Relaxed structures: Zn2GeSiN4

A uniaxial stress strained Zn2GeSiN4 along [100]. Positive strain is tensile. Indices refer to the conventional cell of the ordered crystal (P21). The atoms and the rest of the lattice relaxed, so that the only stress is the imposed one.

Zn2GeSiN4 (P21), -1% uniaxial strain along [100], relaxed in PBE (VASP):
{"group": "P2_1", "cell": {"a": 5.344, "b": 5.159, "c": 6.429, "beta": 90.27}, "sites": [["Ge", "2a", 0.0752, 0.9977, 0.1295], ["N", "2a", 0.0627, 0.6361, 0.112], ["N", "2a", 0.1125, 0.6019, 0.6395], ["N", "2a", 0.411, 0.1003, 0.1523], ["N", "2a", 0.4441, 0.1603, 0.5956], ["Si", "2a", 0.426, 0.5022, 0.6209], ["Zn", "2a", 0.0892, 0.9993, 0.6216], ["Zn", "2a", 0.4219, 0.5002, 0.1286]]}

Zn2GeSiN4 (P21), -2% uniaxial strain along [100], relaxed in PBE (VASP):
{"group": "P2_1", "cell": {"a": 5.29, "b": 5.165, "c": 6.453, "beta": 90.27}, "sites": [["Ge", "2a", 0.0753, 0.9974, 0.1292], ["N", "2a", 0.0616, 0.6365, 0.1117], ["N", "2a", 0.1102, 0.6021, 0.6394], ["N", "2a", 0.413, 0.1005, 0.1523], ["N", "2a", 0.445, 0.161, 0.5953], ["Si", "2a", 0.4257, 0.5023, 0.6206], ["Zn", "2a", 0.0884, 0.9987, 0.622], ["Zn", "2a", 0.423, 0.4996, 0.1291]]}

Zn2GeSiN4 (P21), -3% uniaxial strain along [100], relaxed in PBE (VASP):
{"group": "P2_1", "cell": {"a": 5.236, "b": 5.171, "c": 6.478, "beta": 90.26}, "sites": [["Ge", "2a", 0.0753, 0.997, 0.1289], ["N", "2a", 0.0604, 0.6368, 0.1115], ["N", "2a", 0.1078, 0.6023, 0.6393], ["N", "2a", 0.4151, 0.1007, 0.1524], ["N", "2a", 0.446, 0.1617, 0.595], ["Si", "2a", 0.4255, 0.5024, 0.6204], ["Zn", "2a", 0.0876, 0.9981, 0.6225], ["Zn", "2a", 0.424, 0.4991, 0.1296]]}

Zn2GeSiN4 (P21), -3% uniaxial strain along [100], other dimensions held, relaxed in PBE (VASP):
{"group": "P2_1", "cell": {"a": 5.236, "b": 5.152, "c": 6.406, "beta": 90.26}, "sites": [["Ge", "2a", 0.0757, 0.9969, 0.1289], ["N", "2a", 0.0618, 0.6367, 0.1122], ["N", "2a", 0.1086, 0.6029, 0.6389], ["N", "2a", 0.4143, 0.1013, 0.1515], ["N", "2a", 0.4449, 0.1615, 0.5957], ["Si", "2a", 0.4253, 0.5023, 0.6205], ["Zn", "2a", 0.0882, 0.9977, 0.6222], ["Zn", "2a", 0.4239, 0.4988, 0.1296]]}
